Relaxed structures: WSe2

A uniaxial stress strained WSe2 along [1-100]. Positive strain is tensile. The atoms and the rest of the lattice relaxed, so that the only stress is the imposed one.

WSe2 (P63/mmc), -1% uniaxial strain along [1-100], relaxed in PBE+D3(BJ) (VASP):
{"group": "Cmcm", "cell": {"a": 3.287, "b": 5.625, "c": 12.81}, "sites": [["Se", "8f", 0, 0.3323, 0.118], ["W", "4c", 0, 0.3335, 0.75]]}

WSe2 (P63/mmc), +1% uniaxial strain along [1-100], relaxed in PBE+D3(BJ) (VASP):
{"group": "Cmcm", "cell": {"a": 3.275, "b": 5.739, "c": 12.769}, "sites": [["Se", "8f", 0, 0.3343, 0.6183], ["W", "4c", 0, 0.3331, 0.25]]}

WSe2 (P63/mmc), +2% uniaxial strain along [1-100], relaxed in PBE+D3(BJ) (VASP):
{"group": "Cmcm", "cell": {"a": 3.27, "b": 5.796, "c": 12.748}, "sites": [["Se", "8f", 0, 0.3353, 0.6185], ["W", "4c", 0, 0.3329, 0.25]]}

WSe2 (P63/mmc), +2% uniaxial strain along [1-100], other dimensions held, relaxed in PBE+D3(BJ) (VASP):
{"group": "Cmcm", "cell": {"a": 3.281, "b": 5.796, "c": 12.79}, "sites": [["Se", "8f", 0, 0.335, 0.6191], ["W", "4c", 0, 0.3329, 0.25]]}
